Relaxed structures: SrAuP

The amount of Te in SrAuP was varied, by putting it in place of one P atom in cells of 24 and 12 atoms. In each cell the atoms and the lattice relaxed.

Te substituting for P in SrAuP (Pmmm), 12.5% Te, relaxed in r2SCAN (VASP):
{"group": "Fmm2", "cell": {"a": 8.74, "b": 17.504, "c": 15.127}, "sites": [["Au", "8c", 0, 0.1204, 0.2813], ["Au", "8c", 0, 0.1223, 0.9674], ["Au", "8c", 0, 0.1283, 0.7862], ["Au", "8c", 0, 0.1416, 0.4577], ["P", "4a", 0, 0, 0.048], ["P", "4a", 0, 0, 0.1992], ["P", "4a", 0, 0, 0.7219], ["P", "8c", 0, 0.2465, 0.0508], ["P", "8c", 0, 0.2492, 0.2043], ["Sr", "8b", 0.25, 0.25, 0.3713], ["Sr", "8d", 0.2487, 0, 0.8723], ["Sr", "16e", 0.2491, 0.1295, 0.126], ["Te", "4a", 0, 0, 0.5444]]}

Te substituting for P in SrAuP (Pmmm), 12.5% Te, relaxed in PBEsol (VASP):
{"group": "Fmm2", "cell": {"a": 8.638, "b": 17.353, "c": 14.961}, "sites": [["Au", "8c", 0, 0.1215, 0.2804], ["Au", "8c", 0, 0.1226, 0.9681], ["Au", "8c", 0, 0.1284, 0.786], ["Au", "8c", 0, 0.1401, 0.4584], ["P", "4a", 0, 0, 0.0474], ["P", "4a", 0, 0, 0.2], ["P", "4a", 0, 0, 0.7219], ["P", "8c", 0, 0.2464, 0.0498], ["P", "8c", 0, 0.249, 0.2046], ["Sr", "8b", 0.25, 0.25, 0.3721], ["Sr", "8d", 0.2488, 0, 0.8721], ["Sr", "16e", 0.2497, 0.1293, 0.126], ["Te", "4a", 0, 0, 0.5437]]}

Te substituting for P in SrAuP (Pmmm), 25% Te, relaxed in r2SCAN (VASP):
12
Lattice="-4.4245 4.383 0 -4.4245 -4.383 0 4.4245 0 7.6937" pbc="T T T"
P -2.212 2.192 1.091
Te -2.212 -2.192 1.259
Au -4.709 -2.192 2.563
Au -4.14 2.192 2.563
Sr -2.212 -0.033 3.945
Sr 2.212 0.033 3.945
Au -0.066 -2.192 5.253
Au 0.066 2.192 5.253
P -2.212 2.192 6.22
P -2.212 -2.192 6.463
Sr -4.425 0 7.651
Sr 0 0 7.651

Te substituting for P in SrAuP (Pmmm), 25% Te, relaxed in PBEsol (VASP):
12
Lattice="-4.3906 4.3366 0 -4.3906 -4.3366 0 4.3906 0 7.5806" pbc="T T T"
P -2.195 2.168 1.091
Te -2.195 -2.168 1.244
Au -4.65 -2.168 2.508
Au -4.131 2.168 2.508
Sr -2.195 -0.025 3.881
Sr 2.195 0.025 3.881
Au -0.064 -2.168 5.185
Au 0.064 2.168 5.185
P -2.195 2.168 6.13
P -2.195 -2.168 6.369
Sr -4.391 0 7.541
Sr 0 0 7.541
